WCrTe4 (P-6m2)

This crystal was built from WCrSe4 (P-6m2; itself made from WSe2 by substitution) by replacing Se by Te.

The geometry is from rev-vdW-DF2 (VASP, 500 eV cutoff) under symmetry constraints. Single-point runs followed with LDA (GPAW).

Computing times, on virtual CPUs of a shared server
Method | k-points | One run
rev-vdW-DF2 (VASP) | 13×13×3 | not given
LDA (GPAW) | 13×13×3 | 3.8 min on 2 CPUs
r2SCAN (GPAW) | 13×13×3 | 5.5 min on 8 CPUs
One run is the wall time to compute the 6-atom cell from scratch, at fixed geometry with those k-points, plus any analysis of its bands, orbitals and charges, which differs between methods.

The density of states is a broadened average over interpolated bands, and can be 20% or more from the value at the Fermi level itself. The spins were started parallel, and another order may lie lower.

Property | rev-vdW-DF2 | LDA
Formation energy (eV/atom) | −0.038 | n/a
Spin moment per atom (μB) | 0.33 | 0.30
Volume per atom (Å³) | 25.54 | n/a
Density of states at E_F (states/eV per atom) | 0.41 | 0.55

It has no band gap in rev-vdW-DF2, and the states at the Fermi level are mainly Cr d and Te p.

data_WCrTe4
_symmetry_space_group_name_H-M 'P-6m2'
_symmetry_Int_Tables_number 187
_cell_length_a 3.58
_cell_length_b 3.58
_cell_length_c 13.8
_cell_angle_alpha 90
_cell_angle_beta 90
_cell_angle_gamma 120
loop_
_atom_site_label
_atom_site_fract_x
_atom_site_fract_y
_atom_site_fract_z
Cr1 0.3333 0.6667 0
Te1 0.3333 0.6667 0.3692
Te2 0.6667 0.3333 0.1236
W1 0.6667 0.3333 0.5